Relaxed structures: PtIn2

Hydrostatic pressure was applied to PtIn2. The atoms and the lattice relaxed at each pressure.

PtIn2 (Fm-3m), at 1 GPa, relaxed in PBEsol (VASP):
{"group": "Fm-3m", "cell": {"a": 6.355}, "sites": [["In", "8c", 0.25, 0.25, 0.25], ["Pt", "4a", 0, 0, 0]]}

PtIn2 (Fm-3m), at 2 GPa, relaxed in PBEsol (VASP):
{"group": "Fm-3m", "cell": {"a": 6.336}, "sites": [["In", "8c", 0.25, 0.25, 0.25], ["Pt", "4a", 0, 0, 0]]}

PtIn2 (Fm-3m), at 3 GPa, relaxed in PBEsol (VASP):
{"group": "Fm-3m", "cell": {"a": 6.319}, "sites": [["In", "8c", 0.25, 0.25, 0.25], ["Pt", "4a", 0, 0, 0]]}

PtIn2 (Fm-3m), at 4 GPa, relaxed in PBEsol (VASP):
{"group": "Fm-3m", "cell": {"a": 6.303}, "sites": [["In", "8c", 0.25, 0.25, 0.25], ["Pt", "4a", 0, 0, 0]]}

PtIn2 (Fm-3m), at 4 GPa, relaxed in LDA (Quantum ESPRESSO):
{"group": "Fm-3m", "cell": {"a": 6.239}, "sites": [["In", "8c", 0.25, 0.25, 0.25], ["Pt", "4a", 0, 0, 0]]}

PtIn2 (Fm-3m), at 4 GPa, relaxed in r2SCAN (VASP):
{"group": "Fm-3m", "cell": {"a": 6.339}, "sites": [["In", "8c", 0.25, 0.25, 0.25], ["Pt", "4a", 0, 0, 0]]}
